Relaxed structures: Mg4Pd2Sn5

In Mg4Pd2Sn5, one Sn atom in 15 (site 2 of 3) was replaced by Ga, Cd or Sb. All runs used one cell of 33 atoms, in which the atoms and the lattice relaxed.

Mg4Pd2Sn5 (P2/m), relaxed in HSE06 (doubtful: the k-mesh, or the interpolation on it, may be too coarse):
{"group": "P2/m", "cell": {"a": 7.604, "b": 3.338, "c": 9.384, "beta": 91.11}, "sites": [["Mg", "2m", 0.2996, 0, 0.1483], ["Mg", "2m", 0.3061, 0, 0.5734], ["Pd", "2n", 0.4111, 0.5, 0.359], ["Sn", "1b", 0, 0.5, 0], ["Sn", "2n", 0.0445, 0.5, 0.3349], ["Sn", "2n", 0.3617, 0.5, 0.8672]]}

Ga substituting for Sn (site 2 of 3) in Mg4Pd2Sn5 (P2/m), 1 in 15, relaxed in r2SCAN (doubtful: the k-mesh, or the interpolation on it, may be too coarse):
33
Lattice="-7.6064 0 -0.1476 0.3251 0 -9.3283 0 -9.9289 0" pbc="T T T"
Sn 0.306 -8.274 -9.254
Sn -2.508 -4.981 -8.155
Sn -2.508 -1.638 -8.155
Sn -2.487 -8.274 -8.125
Mg -5.107 -9.893 -8.044
Mg -5.107 -6.655 -8.044
Mg -5.066 -3.31 -8.03
Sn -7.054 -4.979 -6.323
Sn -7.054 -1.64 -6.323
Ga -6.892 -8.274 -6.249
Pd -4.29 -8.274 -6.051
Pd -4.287 -5.016 -6.058
Pd -4.287 -1.603 -6.058
Mg -2.077 -9.91 -5.442
Mg -2.077 -6.638 -5.442
Mg -2.181 -3.31 -5.42
Mg -5.159 -9.912 -4.067
Mg -5.159 -6.636 -4.067
Mg -5.114 -3.31 -4.08
Pd -2.983 -8.274 -3.437
Pd -3.001 -5.008 -3.429
Pd -3.001 -1.611 -3.429
Sn -0.22 -8.274 -3.208
Sn -0.242 -4.962 -3.14
Sn -0.242 -1.657 -3.14
Mg -2.205 -9.904 -1.418
Sn -4.805 -8.274 -1.351
Mg -2.205 -6.644 -1.418
Mg -2.254 -3.31 -1.438
Sn -4.804 -4.985 -1.333
Sn -4.804 -1.635 -1.333
Sn -0.011 -4.968 -0.003
Sn -0.011 -1.652 -0.003

Ga substituting for Sn (site 2 of 3) in Mg4Pd2Sn5 (P2/m), 1 in 15, relaxed in PBEsol (doubtful: the k-mesh, or the interpolation on it, may be too coarse):
33
Lattice="-7.5812 0 -0.1081 0.372 0 -9.3027 0 -9.8395 0" pbc="T T T"
Sn 0.355 -8.2 -9.229
Sn -2.408 -8.2 -8.061
Sn -2.428 -4.926 -8.089
Sn -2.428 -1.634 -8.089
Mg -5.027 -9.808 -8.015
Mg -5.027 -6.591 -8.015
Mg -5.003 -3.28 -7.985
Sn -7.003 -4.948 -6.269
Sn -7.003 -1.612 -6.269
Ga -6.851 -8.2 -6.21
Pd -4.236 -8.2 -6.016
Pd -4.232 -4.975 -6.021
Pd -4.232 -1.585 -6.021
Mg -2.033 -9.817 -5.395
Mg -2.033 -6.583 -5.395
Mg -2.131 -3.28 -5.365
Mg -5.085 -3.28 -4.066
Mg -5.136 -9.821 -4.049
Mg -5.136 -6.578 -4.049
Pd -2.966 -8.2 -3.407
Pd -2.981 -4.972 -3.402
Pd -2.981 -1.588 -3.402
Sn -0.199 -8.2 -3.174
Sn -0.217 -4.921 -3.125
Sn -0.217 -1.639 -3.125
Mg -2.21 -9.817 -1.385
Sn -4.816 -8.2 -1.353
Mg -2.21 -6.582 -1.385
Mg -2.248 -3.28 -1.422
Sn -4.812 -4.93 -1.337
Sn -4.812 -1.629 -1.337
Sn -0.011 -4.921 -0.002
Sn -0.011 -1.639 -0.002

Ga substituting for Sn (site 2 of 3) in Mg4Pd2Sn5 (P2/m), 1 in 15, relaxed in HSE06 (doubtful: the k-mesh, or the interpolation on it, may be too coarse):
33
Lattice="-7.6085 0 -0.1455 0.3279 0 -9.3356 0 -9.946 0" pbc="T T T"
Sn 0.316 -8.288 -9.278
Sn -2.494 -4.99 -8.166
Sn -2.494 -1.64 -8.166
Sn -2.469 -8.288 -8.135
Mg -5.091 -9.911 -8.044
Mg -5.091 -6.665 -8.044
Mg -5.057 -3.315 -8.031
Ga -6.917 -8.288 -6.261
Sn -7.063 -4.987 -6.331
Sn -7.063 -1.644 -6.331
Pd -4.284 -8.288 -6.062
Pd -4.285 -5.02 -6.07
Pd -4.285 -1.61 -6.07
Mg -2.085 -9.93 -5.433
Mg -2.085 -6.647 -5.433
Mg -2.177 -3.315 -5.42
Mg -5.152 -9.932 -4.076
Mg -5.152 -6.645 -4.076
Mg -5.122 -3.315 -4.089
Pd -2.987 -8.288 -3.431
Pd -3.005 -5.006 -3.423
Pd -3.005 -1.625 -3.423
Sn -0.211 -8.288 -3.187
Sn -0.234 -4.97 -3.134
Sn -0.234 -1.66 -3.134
Mg -2.217 -9.925 -1.427
Mg -2.217 -6.652 -1.427
Mg -2.261 -3.315 -1.44
Sn -4.811 -8.288 -1.341
Sn -4.813 -4.994 -1.326
Sn -4.813 -1.637 -1.326
Sn -0.01 -4.979 -0.006
Sn -0.01 -1.652 -0.006

Cd substituting for Sn (site 2 of 3) in Mg4Pd2Sn5 (P2/m), 1 in 15, relaxed in r2SCAN (doubtful: the k-mesh, or the interpolation on it, may be too coarse):
33
Lattice="-7.6354 0 -0.1358 0.3427 0 -9.3327 0 -9.9162 0" pbc="T T T"
Sn -2.418 -8.263 -8.098
Sn -2.497 -4.964 -8.137
Sn -2.497 -1.647 -8.137
Mg -5.068 -9.869 -8.048
Mg -5.068 -6.658 -8.048
Mg -5.088 -3.305 -8.027
Cd -7.063 -8.263 -6.323
Sn -7.084 -4.989 -6.321
Sn -7.084 -1.621 -6.321
Pd -4.31 -5.006 -6.051
Pd -4.31 -1.605 -6.051
Pd -4.233 -8.263 -6.045
Mg -2.115 -6.6 -5.413
Mg -2.195 -3.305 -5.415
Mg -2.115 -0.011 -5.413
Mg -5.169 -9.891 -4.065
Mg -5.169 -6.636 -4.065
Mg -5.155 -3.305 -4.075
Pd -2.985 -8.263 -3.417
Pd -3.016 -4.977 -3.407
Pd -3.016 -1.633 -3.407
Sn -0.222 -8.263 -3.225
Sn -0.247 -4.959 -3.156
Sn -0.247 -1.652 -3.156
Mg -2.206 -9.899 -1.398
Mg -2.206 -6.628 -1.398
Mg -2.247 -3.305 -1.401
Sn -4.784 -8.263 -1.348
Sn -4.815 -4.983 -1.321
Sn -4.815 -1.628 -1.321
Sn -7.605 -8.263 -0.134
Sn -7.625 -4.979 -0.147
Sn -7.625 -1.632 -0.147

Cd substituting for Sn (site 2 of 3) in Mg4Pd2Sn5 (P2/m), 1 in 15, relaxed in PBEsol (doubtful: the k-mesh, or the interpolation on it, may be too coarse):
33
Lattice="-7.6124 0 -0.0986 0.3865 0 -9.2967 0 -9.8317 0" pbc="T T T"
Sn -7.205 -8.193 -9.379
Sn -2.424 -4.915 -8.071
Sn -2.424 -1.639 -8.071
Mg -5.009 -9.79 -8.002
Sn -2.355 -8.193 -8.036
Mg -5.009 -6.596 -8.002
Mg -5.023 -3.277 -7.981
Cd -7.008 -8.193 -6.261
Sn -7.027 -4.951 -6.254
Sn -7.027 -1.603 -6.254
Pd -4.18 -8.193 -6.011
Pd -4.246 -4.961 -6.011
Pd -4.246 -1.593 -6.011
Mg -2.061 -6.553 -5.366
Mg -2.061 -0.002 -5.366
Mg -2.139 -3.277 -5.344
Mg -5.15 -9.804 -4.055
Mg -5.15 -6.582 -4.055
Mg -5.114 -3.277 -4.053
Pd -2.974 -8.193 -3.387
Pd -2.999 -4.958 -3.378
Pd -2.999 -1.596 -3.378
Sn -0.202 -8.193 -3.193
Sn -0.219 -4.923 -3.128
Sn -0.219 -1.632 -3.128
Mg -2.212 -9.811 -1.368
Sn -4.812 -8.193 -1.357
Mg -2.212 -6.575 -1.368
Mg -2.25 -3.277 -1.397
Sn -4.831 -4.94 -1.325
Sn -4.831 -1.614 -1.325
Sn -7.61 -4.929 -0.104
Sn -7.61 -1.625 -0.104

Cd substituting for Sn (site 2 of 3) in Mg4Pd2Sn5 (P2/m), 1 in 15, relaxed in HSE06 (doubtful: the k-mesh, or the interpolation on it, may be too coarse):
33
Lattice="-7.6447 0 -0.1341 0.3454 0 -9.3385 0 -9.9285 0" pbc="T T T"
Sn -2.415 -8.274 -8.116
Sn -2.489 -4.972 -8.15
Sn -2.489 -1.647 -8.15
Mg -5.065 -9.884 -8.043
Mg -5.065 -6.664 -8.043
Mg -5.088 -3.31 -8.03
Cd -7.08 -8.274 -6.329
Sn -7.098 -4.993 -6.328
Sn -7.098 -1.626 -6.328
Pd -4.222 -8.274 -6.057
Pd -4.309 -5.004 -6.062
Pd -4.309 -1.615 -6.062
Mg -2.122 -6.601 -5.404
Mg -2.193 -3.31 -5.41
Mg -2.122 -0.018 -5.404
Mg -5.167 -9.906 -4.078
Mg -5.167 -6.641 -4.078
Mg -5.168 -3.31 -4.082
Pd -2.989 -8.274 -3.412
Pd -3.026 -4.974 -3.399
Pd -3.026 -1.645 -3.399
Sn -0.211 -8.274 -3.212
Sn -0.241 -4.967 -3.151
Sn -0.241 -1.652 -3.151
Mg -2.217 -9.914 -1.408
Mg -2.217 -6.634 -1.408
Mg -2.254 -3.31 -1.403
Sn -4.796 -8.274 -1.342
Sn -4.83 -4.992 -1.312
Sn -4.83 -1.627 -1.312
Sn -7.612 -8.274 -0.136
Sn -7.634 -4.988 -0.147
Sn -7.634 -1.631 -0.147

Sb substituting for Sn (site 2 of 3) in Mg4Pd2Sn5 (P2/m), 1 in 15, relaxed in r2SCAN (doubtful: the cells may differ in a second way, such as a distortion that only some of them made, so their differences needn't come from the stated change):
33
Lattice="-7.5215 0 -0.0693 0.4171 0 -9.6537 0 -9.7939 0" pbc="T T T"
Sn 0.416 -4.928 -9.648
Sn 0.416 -1.601 -9.648
Sn -2.384 -8.162 -8.372
Sn -2.337 -4.906 -8.336
Mg -4.951 -3.265 -8.308
Sn -2.337 -1.624 -8.336
Mg -4.982 -9.793 -8.245
Mg -4.982 -6.531 -8.245
Sn -6.925 -4.89 -6.474
Sn -6.925 -1.64 -6.474
Sb -6.939 -8.162 -6.44
Pd -4.129 -8.162 -6.237
Pd -4.144 -4.859 -6.237
Pd -4.144 -1.67 -6.237
Mg -2.055 -6.521 -5.499
Mg -2.014 -3.265 -5.489
Mg -2.055 -0.008 -5.499
Mg -5.065 -6.521 -4.234
Mg -5.077 -3.265 -4.193
Mg -5.065 -0.008 -4.234
Pd -2.973 -8.162 -3.496
Pd -2.958 -4.885 -3.481
Pd -2.958 -1.644 -3.481
Sn -0.18 -8.162 -3.274
Sn -0.163 -4.922 -3.263
Sn -0.163 -1.608 -3.263
Mg -2.138 -9.784 -1.468
Mg -2.138 -6.539 -1.468
Sn -4.759 -8.162 -1.38
Sn -4.75 -4.905 -1.373
Mg -2.125 -3.265 -1.448
Sn -4.75 -1.624 -1.373
Sn 0 -8.162 -0.001

Sb substituting for Sn (site 2 of 3) in Mg4Pd2Sn5 (P2/m), 1 in 15, relaxed in PBEsol (doubtful: the cells may differ in a second way, such as a distortion that only some of them made, so their differences needn't come from the stated change):
33
Lattice="-7.5278 0 -0.03 0.4669 0 -9.5527 0 -9.7443 0" pbc="T T T"
Sn -7.06 -8.12 -9.575
Sn 0.467 -4.899 -9.549
Sn 0.467 -1.597 -9.549
Sn -2.312 -8.12 -8.238
Mg -4.908 -6.494 -8.155
Sn -2.269 -4.876 -8.212
Mg -4.89 -3.248 -8.207
Sn -2.269 -1.62 -8.212
Mg -4.908 -0.003 -8.155
Sb -6.917 -8.12 -6.358
Sn -6.895 -4.873 -6.379
Sn -6.895 -1.623 -6.379
Pd -4.112 -8.12 -6.147
Pd -4.114 -4.835 -6.15
Pd -4.114 -1.661 -6.15
Mg -2.028 -6.491 -5.425
Mg -1.985 -3.248 -5.414
Mg -2.028 -0.006 -5.425
Mg -5.05 -6.488 -4.167
Mg -5.05 -0.008 -4.167
Mg -5.064 -3.248 -4.133
Pd -2.956 -8.12 -3.438
Pd -2.945 -4.86 -3.429
Pd -2.945 -1.636 -3.429
Sn -0.166 -8.12 -3.234
Sn -0.151 -4.897 -3.218
Sn -0.151 -1.599 -3.218
Mg -2.158 -9.737 -1.419
Sn -4.781 -8.12 -1.361
Mg -2.158 -6.504 -1.419
Sn -4.772 -4.881 -1.358
Mg -2.15 -3.248 -1.402
Sn -4.772 -1.615 -1.358

Sb substituting for Sn (site 2 of 3) in Mg4Pd2Sn5 (P2/m), 1 in 15, relaxed in HSE06 (doubtful: the cells may differ in a second way, such as a distortion that only some of them made, so their differences needn't come from the stated change):
33
Lattice="-7.5296 0 -0.0662 0.4216 0 -9.6612 0 -9.7902 0" pbc="T T T"
Sn 0.42 -8.158 -9.656
Sn 0.421 -4.933 -9.654
Sn 0.421 -1.594 -9.654
Sn -2.367 -8.158 -8.375
Mg -4.972 -9.784 -8.25
Mg -4.972 -6.533 -8.25
Sn -2.323 -4.904 -8.346
Mg -4.945 -3.263 -8.305
Sn -2.323 -1.622 -8.346
Sn -6.936 -4.903 -6.489
Sn -6.936 -1.624 -6.489
Sb -6.952 -8.158 -6.448
Pd -4.132 -8.158 -6.246
Pd -4.141 -4.862 -6.248
Pd -4.141 -1.665 -6.248
Mg -2.054 -6.523 -5.492
Mg -2.014 -3.263 -5.487
Mg -2.054 -0.003 -5.492
Mg -5.07 -6.52 -4.242
Mg -5.081 -3.263 -4.209
Mg -5.07 -0.006 -4.242
Pd -2.98 -8.158 -3.487
Pd -2.962 -4.881 -3.476
Pd -2.962 -1.645 -3.476
Sn -0.173 -8.158 -3.276
Sn -0.154 -4.923 -3.254
Sn -0.154 -1.604 -3.254
Mg -2.149 -9.778 -1.47
Mg -2.149 -6.539 -1.47
Sn -4.781 -8.158 -1.376
Sn -4.767 -4.903 -1.368
Mg -2.135 -3.263 -1.448
Sn -4.767 -1.624 -1.368
